Relaxed structures: Na3AgIn2

One point defect at a time was put into Na3AgIn2: Na vacancy; In-on-Na antisite; Ag vacancy. The perfect cell has 24 atoms. Its lattice was held, and the atoms relaxed.

Na3AgIn2 (Fd-3m), relaxed in r2SCAN (VASP):
{"group": "Fd-3m", "origin": 2, "cell": {"a": 13.637}, "sites": [["Ag", "16d", 0, 0, 0.5], ["In", "32e", 0.0425, 0.0425, 0.7075], ["Na", "48f", 0.0808, 0.375, 0.375]]}

A neutral Na vacancy in Na3AgIn2 (Fd-3m), 24-atom cell, relaxed in r2SCAN (VASP):
{"group": "Imm2", "cell": {"a": 9.643, "b": 9.643, "c": 13.637}, "sites": [["Ag", "4c", 0.2489, 0, 0.8737], ["Ag", "4d", 0, 0.2518, 0.1233], ["In", "4c", 0.1644, 0, 0.0817], ["In", "4c", 0.1669, 0.5, 0.1655], ["In", "4d", 0, 0.1655, 0.9175], ["In", "4d", 0, 0.3392, 0.3312], ["Na", "2a", 0, 0, 0.2961], ["Na", "2a", 0, 0, 0.707], ["Na", "2b", 0, 0.5, 0.9567], ["Na", "8e", 0.1981, 0.217, 0.5011], ["Na", "8e", 0.2069, 0.2975, 0.7507]]}

A neutral Na vacancy in Na3AgIn2 (Fd-3m), 24-atom cell, relaxed in PBEsol (VASP):
{"group": "Imm2", "cell": {"a": 9.575, "b": 9.575, "c": 13.541}, "sites": [["Ag", "4c", 0.2493, 0, 0.8737], ["Ag", "4d", 0, 0.2512, 0.1234], ["In", "4c", 0.1656, 0, 0.0812], ["In", "4c", 0.1662, 0.5, 0.1656], ["In", "4d", 0, 0.1653, 0.9176], ["In", "4d", 0, 0.3389, 0.3318], ["Na", "2a", 0, 0, 0.297], ["Na", "2a", 0, 0, 0.7049], ["Na", "2b", 0, 0.5, 0.954], ["Na", "8e", 0.1963, 0.214, 0.502], ["Na", "8e", 0.2042, 0.2988, 0.7506]]}

A neutral In-on-Na antisite in Na3AgIn2 (Fd-3m), 24-atom cell, relaxed in r2SCAN (VASP):
{"group": "Imm2", "cell": {"a": 9.643, "b": 9.643, "c": 13.637}, "sites": [["Ag", "4c", 0.2482, 0, 0.8734], ["Ag", "4d", 0, 0.2506, 0.1231], ["In", "2b", 0, 0.5, 0.5514], ["In", "4c", 0.1655, 0.5, 0.1677], ["In", "4c", 0.1692, 0, 0.0822], ["In", "4d", 0, 0.166, 0.9177], ["In", "4d", 0, 0.3352, 0.3338], ["Na", "2a", 0, 0, 0.29], ["Na", "2a", 0, 0, 0.7041], ["Na", "2b", 0, 0.5, 0.9604], ["Na", "8e", 0.1971, 0.2961, 0.7461], ["Na", "8e", 0.1971, 0.2108, 0.5034]]}

A neutral In-on-Na antisite in Na3AgIn2 (Fd-3m), 24-atom cell, relaxed in PBEsol (VASP):
{"group": "Imm2", "cell": {"a": 9.575, "b": 9.575, "c": 13.541}, "sites": [["Ag", "4c", 0.249, 0, 0.874], ["Ag", "4d", 0, 0.25, 0.1238], ["In", "2b", 0, 0.5, 0.5469], ["In", "4c", 0.1657, 0.5, 0.1676], ["In", "4c", 0.1699, 0, 0.0826], ["In", "4d", 0, 0.1655, 0.9184], ["In", "4d", 0, 0.3351, 0.3333], ["Na", "2a", 0, 0, 0.2938], ["Na", "2a", 0, 0, 0.7045], ["Na", "2b", 0, 0.5, 0.9564], ["Na", "8e", 0.196, 0.2987, 0.7471], ["Na", "8e", 0.1964, 0.2071, 0.5027]]}

A neutral Ag vacancy in Na3AgIn2 (Fd-3m), 24-atom cell, relaxed in r2SCAN (VASP):
{"group": "R-3m", "cell": {"a": 9.643, "c": 23.621}, "sites": [["Ag", "9e", 0, 0.5, 0], ["In", "6c", 0, 0, 0.2902], ["In", "18h", 0.107, 0.2139, 0.5975], ["Na", "18h", 0.0556, 0.5278, 0.8605], ["Na", "18h", 0.0591, 0.5296, 0.6102]]}
